Relaxed structures: Pd6Cu5Ge

The outermost plane of Cu on both faces of a (010) film of Pd6Cu5Ge was replaced by Ni, Ag or Pt. The film has 24 atoms in its cell. They relaxed, at the in-plane lattice that an earlier step gave it.

A (010) film of Pd6Cu5Ge, about 13 Å thick (on the ordered crystal's own axes), relaxed in PBEsol:
24
Lattice="5.9338 0 0 0 4.2084 0 0 0 23.6946" pbc="T T F"
Cu 2.967 2.104 6.464
Cu 0 2.104 6.601
Pd 1.52 0 6.69
Pd 4.414 0 6.69
Cu 0 0 8.692
Ge 2.967 0 8.714
Pd 1.525 2.104 8.678
Pd 4.408 2.104 8.678
Pd 1.485 0 10.758
Pd 4.449 0 10.758
Cu 0 2.104 10.801
Cu 2.967 2.104 10.873
Cu 2.967 0 12.821
Cu 0 0 12.894
Pd 1.485 2.104 12.937
Pd 4.449 2.104 12.937
Pd 1.525 0 15.016
Pd 4.408 0 15.016
Cu 0 2.104 15.002
Ge 2.967 2.104 14.981
Pd 1.52 2.104 17.005
Pd 4.414 2.104 17.005
Cu 0 0 17.094
Cu 2.967 0 17.231

A (010) film of Pd6Cu5Ge, about 13 Å thick (on the ordered crystal's own axes), relaxed in r2SCAN:
24
Lattice="5.9338 0 0 0 4.2084 0 0 0 23.6946" pbc="T T F"
Cu 2.967 2.104 6.402
Cu 0 2.104 6.547
Pd 1.519 0 6.626
Pd 4.415 0 6.626
Cu 0 0 8.649
Pd 1.526 2.104 8.647
Pd 4.408 2.104 8.647
Ge 2.967 0 8.667
Pd 1.486 0 10.735
Pd 4.448 0 10.735
Cu 0 2.104 10.802
Cu 2.967 2.104 10.874
Cu 2.967 0 12.821
Cu 0 0 12.893
Pd 1.486 2.104 12.96
Pd 4.448 2.104 12.96
Pd 1.526 0 15.048
Pd 4.408 0 15.048
Cu 0 2.104 15.045
Ge 2.967 2.104 15.028
Cu 0 0 17.148
Pd 1.519 2.104 17.069
Pd 4.415 2.104 17.069
Cu 2.967 0 17.293

A (010) film of Pd6Cu5Ge, about 13 Å thick (on the ordered crystal's own axes), with Ni for the outermost Cu, spin-polarized, relaxed in PBEsol:
24
Lattice="5.9338 0 0 0 4.2084 0 0 0 23.7669" pbc="T T F"
Ni 2.967 2.104 6.618
Pd 1.516 0 6.694
Pd 4.418 0 6.694
Ni 0 2.104 6.728
Cu 0 0 8.699
Ge 2.967 0 8.703
Pd 1.524 2.104 8.742
Pd 4.409 2.104 8.742
Pd 1.488 0 10.778
Pd 4.445 0 10.778
Cu 0 2.104 10.865
Cu 2.967 2.104 10.928
Cu 2.967 0 12.839
Cu 0 0 12.901
Pd 1.488 2.104 12.989
Pd 4.445 2.104 12.989
Pd 1.524 0 15.025
Pd 4.409 0 15.025
Cu 0 2.104 15.068
Ge 2.967 2.104 15.064
Ni 0 0 17.038
Ni 2.967 0 17.149
Pd 1.516 2.104 17.073
Pd 4.418 2.104 17.073

A (010) film of Pd6Cu5Ge, about 13 Å thick (on the ordered crystal's own axes), with Ni for the outermost Cu, spin-polarized, relaxed in r2SCAN (doubtful):
24
Lattice="5.9338 0 0 0 4.2084 0 0 0 23.7669" pbc="T T F"
Ni 2.967 2.104 6.516
Pd 1.521 0 6.63
Pd 4.413 0 6.63
Ni 0 2.104 6.633
Cu 0 0 8.664
Ge 2.967 0 8.676
Pd 1.52 2.104 8.69
Pd 4.414 2.104 8.69
Pd 1.488 0 10.76
Pd 4.446 0 10.76
Cu 0 2.104 10.858
Cu 2.967 2.104 10.921
Cu 2.967 0 12.846
Cu 0 0 12.909
Pd 1.488 2.104 13.007
Pd 4.446 2.104 13.007
Pd 1.52 0 15.077
Pd 4.414 0 15.077
Cu 0 2.104 15.103
Ge 2.967 2.104 15.091
Ni 0 0 17.134
Pd 1.521 2.104 17.137
Pd 4.413 2.104 17.137
Ni 2.967 0 17.251

A (010) film of Pd6Cu5Ge, about 13 Å thick (on the ordered crystal's own axes), with Ag for the outermost Cu, relaxed in PBEsol:
24
Lattice="5.9338 0 0 0 4.2084 0 0 0 23.7669" pbc="T T F"
Ag 2.967 2.104 5.964
Ag 0 2.104 6.218
Pd 1.54 0 6.807
Pd 4.393 0 6.807
Pd 1.524 2.104 8.656
Pd 4.41 2.104 8.656
Cu 0 0 8.798
Ge 2.967 0 8.829
Pd 1.481 0 10.845
Pd 4.453 0 10.845
Cu 0 2.104 10.766
Cu 2.967 2.104 10.853
Cu 2.967 0 12.914
Pd 1.481 2.104 12.922
Pd 4.453 2.104 12.922
Cu 0 0 13.001
Ge 2.967 2.104 14.938
Cu 0 2.104 14.969
Pd 1.524 0 15.111
Pd 4.41 0 15.111
Pd 1.54 2.104 16.96
Pd 4.393 2.104 16.96
Ag 0 0 17.549
Ag 2.967 0 17.803

A (010) film of Pd6Cu5Ge, about 13 Å thick (on the ordered crystal's own axes), with Ag for the outermost Cu, relaxed in r2SCAN:
24
Lattice="5.9338 0 0 0 4.2084 0 0 0 23.7669" pbc="T T F"
Ag 2.967 2.104 5.746
Ag 0 2.104 6.117
Pd 1.559 0 6.746
Pd 4.375 0 6.746
Pd 1.522 2.104 8.633
Pd 4.412 2.104 8.633
Cu 0 0 8.748
Ge 2.967 0 8.785
Pd 1.482 0 10.819
Pd 4.452 0 10.819
Cu 0 2.104 10.772
Cu 2.967 2.104 10.856
Cu 2.967 0 12.911
Pd 1.482 2.104 12.948
Pd 4.452 2.104 12.948
Cu 0 0 12.995
Cu 0 2.104 15.019
Ge 2.967 2.104 14.981
Pd 1.522 0 15.134
Pd 4.412 0 15.134
Pd 1.559 2.104 17.021
Pd 4.375 2.104 17.021
Ag 0 0 17.65
Ag 2.967 0 18.021

A (010) film of Pd6Cu5Ge, about 13 Å thick (on the ordered crystal's own axes), with Pt for the outermost Cu, relaxed in PBEsol:
24
Lattice="5.9338 0 0 0 4.2084 0 0 0 23.7669" pbc="T T F"
Pt 2.967 2.104 6.34
Pt 0 2.104 6.469
Pd 1.514 0 6.682
Pd 4.419 0 6.682
Cu 0 0 8.71
Ge 2.967 0 8.746
Pd 1.535 2.104 8.736
Pd 4.399 2.104 8.736
Pd 1.482 0 10.803
Pd 4.452 0 10.803
Cu 0 2.104 10.833
Cu 2.967 2.104 10.909
Cu 0 0 12.934
Cu 2.967 0 12.858
Pd 1.482 2.104 12.964
Pd 4.452 2.104 12.964
Pd 1.535 0 15.031
Pd 4.399 0 15.031
Ge 2.967 2.104 15.021
Cu 0 2.104 15.057
Pd 1.514 2.104 17.085
Pd 4.419 2.104 17.085
Pt 0 0 17.298
Pt 2.967 0 17.427

A (010) film of Pd6Cu5Ge, about 13 Å thick (on the ordered crystal's own axes), with Pt for the outermost Cu, relaxed in r2SCAN:
24
Lattice="5.9338 0 0 0 4.2084 0 0 0 23.7669" pbc="T T F"
Pt 2.967 2.104 6.252
Pt 0 2.104 6.388
Pd 1.514 0 6.635
Pd 4.42 0 6.635
Cu 0 0 8.686
Ge 2.967 0 8.717
Pd 1.536 2.104 8.698
Pd 4.397 2.104 8.698
Pd 1.483 0 10.793
Pd 4.451 0 10.793
Cu 0 2.104 10.818
Cu 2.967 2.104 10.897
Cu 0 0 12.948
Cu 2.967 0 12.869
Pd 1.483 2.104 12.974
Pd 4.451 2.104 12.974
Ge 2.967 2.104 15.05
Pd 1.536 0 15.069
Pd 4.397 0 15.069
Cu 0 2.104 15.081
Pd 1.514 2.104 17.132
Pd 4.42 2.104 17.132
Pt 0 0 17.379
Pt 2.967 0 17.514
